Relaxed structures: PdSbI

Biaxial strain was applied to PdSbI in the (001) plane. Positive strain is tensile. Indices refer to the conventional cell of the ordered crystal (Pca21). The atoms and the rest of the lattice relaxed, so that the only stress is the imposed one.

PdSbI (Pca21), -1.5% biaxial strain in the (001) plane, relaxed in PBE+D3(BJ) (VASP):
{"group": "Pca2_1", "cell": {"a": 6.539, "b": 6.734, "c": 6.767}, "sites": [["I", "4a", 0.1259, 0.6235, 0.372], ["Pd", "4a", 0.0116, 0.2337, 0.4901], ["Sb", "4a", 0.1363, 0.1024, 0.1378]]}

PdSbI (Pca21), -3% biaxial strain in the (001) plane, relaxed in PBE+D3(BJ) (VASP):
{"group": "Pca2_1", "cell": {"a": 6.44, "b": 6.631, "c": 6.904}, "sites": [["I", "4a", 0.1271, 0.6248, 0.3717], ["Pd", "4a", 0.0129, 0.2343, 0.4884], ["Sb", "4a", 0.1347, 0.1033, 0.1399]]}

PdSbI (Pca21), -4.5% biaxial strain in the (001) plane, relaxed in PBE+D3(BJ) (VASP):
{"group": "Pca2_1", "cell": {"a": 6.34, "b": 6.529, "c": 7.134}, "sites": [["I", "4a", 0.128, 0.6261, 0.3807], ["Pd", "4a", 0.015, 0.2303, 0.481], ["Sb", "4a", 0.1339, 0.1044, 0.1383]]}

PdSbI (Pca21), -4.5% biaxial strain in the (001) plane, other dimensions held, relaxed in PBE+D3(BJ) (VASP):
{"group": "Pca2_1", "cell": {"a": 6.34, "b": 6.529, "c": 6.645}, "sites": [["I", "4a", 0.1233, 0.6234, 0.368], ["Pd", "4a", 0.0078, 0.2413, 0.4896], ["Sb", "4a", 0.1409, 0.0996, 0.1424]]}
